Relaxed structures: Zn2SSe

The amount of P in Zn2SSe was varied, by putting it in place of one S atom (site 2 of 2) in cells of 32 and 16 atoms. In each cell the atoms and the lattice relaxed.

Zn2SSe (I-42m), relaxed in r2SCAN (VASP):
{"group": "I-42m", "cell": {"a": 5.529, "c": 22.068}, "sites": [["S", "4d", 0, 0.5, 0.25], ["S", "4e", 0, 0, 0.1278], ["Se", "4c", 0, 0.5, 0], ["Se", "4e", 0, 0, 0.3709], ["Zn", "8i", 0.2408, 0.2408, 0.1909], ["Zn", "8i", 0.2443, 0.2443, 0.934]]}

Zn2SSe (I-42m), relaxed in LDA (CP2K):
{"group": "I-42m", "cell": {"a": 5.45, "c": 21.772}, "sites": [["S", "4d", 0, 0.5, 0.25], ["S", "4e", 0, 0, 0.1277], ["Se", "4c", 0, 0.5, 0], ["Se", "4e", 0, 0, 0.3707], ["Zn", "8i", 0.2401, 0.2401, 0.191], ["Zn", "8i", 0.2443, 0.2443, 0.934]]}

P substituting for S (site 2 of 2) in Zn2SSe (I-42m), 12.5% P, spin-polarized, relaxed in PBEsol (GPAW):
32
Lattice="0 7.7145 0 -7.7336 0 0 3.8668 0 11.109" pbc="T T T"
Zn 0 3.985 0.023
Zn 0 7.587 0.023
S -5.787 0.007 1.324
S -1.946 0.007 1.324
S -5.787 3.85 1.324
S -1.946 3.85 1.324
Zn -5.856 1.929 2.634
Zn -1.878 1.929 2.634
Zn -5.715 5.786 2.626
Zn -2.018 5.786 2.626
Se -3.867 1.929 4.023
S 0 1.929 4.003
S -3.867 5.786 4.047
Se 0 5.786 3.988
Zn 0 0.054 5.374
Zn 0 3.803 5.374
Zn -3.867 3.902 5.419
Zn -3.867 7.67 5.419
Se -1.915 0.007 6.856
Se 1.915 0.007 6.856
Se -1.915 3.85 6.856
Se 1.915 3.85 6.856
Zn -1.897 1.929 8.345
Zn 1.897 1.929 8.345
Zn -2.016 5.786 8.32
Zn 2.016 5.786 8.32
S 0 1.929 9.704
P -3.867 5.786 9.684
Se 0 5.786 9.706
Se -3.867 1.929 9.755
Zn 0 0.063 11.101
Zn 0 3.794 11.101

P substituting for S (site 2 of 2) in Zn2SSe (I-42m), 12.5% P, spin-polarized, relaxed in LDA (CP2K):
32
Lattice="0 7.6561 0 -7.6736 0 0 3.8368 0 11.015" pbc="T T T"
Zn 0 3.952 0.024
Zn 0 7.532 0.024
S -5.742 0.007 1.312
S -1.931 0.007 1.312
S -5.742 3.821 1.312
S -1.931 3.821 1.312
Zn -5.812 1.914 2.61
Zn -1.862 1.914 2.61
Zn -5.669 5.742 2.601
Zn -2.005 5.742 2.601
Se -3.837 1.914 3.986
S 0 1.914 3.968
S -3.837 5.742 4.012
Se 0 5.742 3.951
Zn 0 0.054 5.327
Zn 0 3.774 5.327
Zn -3.837 3.872 5.371
Zn -3.837 7.612 5.371
Se -1.9 0.007 6.799
Se 1.9 0.007 6.799
Se -1.9 3.821 6.799
Se 1.9 3.821 6.799
Zn -1.881 1.914 8.276
Zn 1.881 1.914 8.276
Zn -2 5.742 8.251
Zn 2 5.742 8.251
S 0 1.914 9.623
P -3.837 5.742 9.606
Se 0 5.742 9.626
Se -3.837 1.914 9.675
Zn 0 0.063 11.008
Zn 0 3.765 11.008

P substituting for S (site 2 of 2) in Zn2SSe (I-42m), 25% P, relaxed in PBEsol (GPAW):
16
Lattice="-3.8402 3.8328 0 3.8402 3.8328 0 0 -3.8328 -11.2606" pbc="T T T"
Zn 0 0.117 -11.241
Zn 0 3.716 -11.241
S -1.92 0 -9.903
S 1.92 0 -9.903
Zn -1.986 1.916 -8.589
Zn 1.986 1.916 -8.589
S 0 -1.916 -7.185
Se 0 1.916 -7.192
Zn 0 -0.055 -5.799
Zn 0 3.888 -5.799
Se -1.92 3.833 -4.323
Se 1.92 3.833 -4.323
Zn -1.994 1.916 -2.825
Zn 1.994 1.916 -2.825
Se 0 1.916 -1.4
P 0 5.749 -1.44

P substituting for S (site 2 of 2) in Zn2SSe (I-42m), 25% P, relaxed in r2SCAN (VASP):
16
Lattice="-3.8673 3.8602 0 3.8673 3.8602 0 0 -3.8602 -11.3093" pbc="T T T"
Zn 0 0.131 -11.291
Zn 0 3.729 -11.291
S -1.934 0 -9.945
S 1.934 0 -9.945
Zn -2.01 1.93 -8.627
Zn 2.01 1.93 -8.627
S 0 -1.93 -7.21
Se 0 1.93 -7.23
Zn 0 -0.049 -5.825
Zn 0 3.909 -5.825
Se -1.934 3.86 -4.342
Se 1.934 3.86 -4.342
Zn -2.003 1.93 -2.835
Zn 2.003 1.93 -2.835
P 0 5.79 -1.453
Se 0 1.93 -1.399

P substituting for S (site 2 of 2) in Zn2SSe (I-42m), 25% P, relaxed in LDA (CP2K):
16
Lattice="-3.8202 3.8049 0 3.8202 3.8049 0 0 -3.8049 -11.1391" pbc="T T T"
Zn 0 0.117 -11.119
Zn 0 3.688 -11.119
S -1.91 0 -9.799
S 1.91 0 -9.799
Zn -1.979 1.902 -8.499
Zn 1.979 1.902 -8.499
S 0 -1.902 -7.11
Se 0 1.902 -7.119
Zn 0 -0.055 -5.736
Zn 0 3.86 -5.736
Se -1.91 3.805 -4.276
Se 1.91 3.805 -4.276
Zn -1.979 1.902 -2.788
Zn 1.979 1.902 -2.788
Se 0 1.902 -1.381
P 0 5.707 -1.429
